Relaxed structures: Mo2SnC

In Mo2SnC, every C atom was replaced by B, Si or Ge. Each began in the structure of Mo2SnC, and the atoms and the lattice relaxed within its symmetry.

Mo2SnB (R3m), relaxed in PBEsol (Quantum ESPRESSO):
{"group": "R3m", "cell": {"a": 3.174, "c": 20.194}, "sites": [["B", "3a", 0, 0, 0.3931], ["Mo", "3a", 0, 0, 0.0016], ["Mo", "3a", 0, 0, 0.7843], ["Sn", "3a", 0, 0, 0.5606]]}

Mo2SnSi (R3m), unstable to distortion according to a learned potential, relaxed in PBEsol (Quantum ESPRESSO):
{"group": "R3m", "cell": {"a": 3.044, "c": 24.441}, "sites": [["Mo", "3a", 0, 0, 0.8028], ["Mo", "3a", 0, 0, 0.9837], ["Si", "3a", 0, 0, 0.3932], ["Sn", "3a", 0, 0, 0.56]]}

Mo2SnGe (R3m), relaxed in PBEsol (Quantum ESPRESSO):
{"group": "R3m", "cell": {"a": 3.068, "c": 24.726}, "sites": [["Ge", "3a", 0, 0, 0.3932], ["Mo", "3a", 0, 0, 0.8045], ["Mo", "3a", 0, 0, 0.982], ["Sn", "3a", 0, 0, 0.5601]]}

Mo2SnB (R3m), held on the lattice of Mo2SnC, relaxed in r2SCAN (VASP):
{"group": "R3m", "cell": {"a": 3.165, "c": 20.393}, "sites": [["B", "3a", 0, 0, 0.3931], ["Mo", "3a", 0, 0, 0.0014], ["Mo", "3a", 0, 0, 0.7844], ["Sn", "3a", 0, 0, 0.5608]]}

Mo2SnB (R3m), held on the lattice of Mo2SnC, relaxed in PBEsol (Quantum ESPRESSO):
{"group": "R3m", "cell": {"a": 3.142, "c": 20.295}, "sites": [["B", "3a", 0, 0, 0.3932], ["Mo", "3a", 0, 0, 0.0014], ["Mo", "3a", 0, 0, 0.7846], ["Sn", "3a", 0, 0, 0.5606]]}
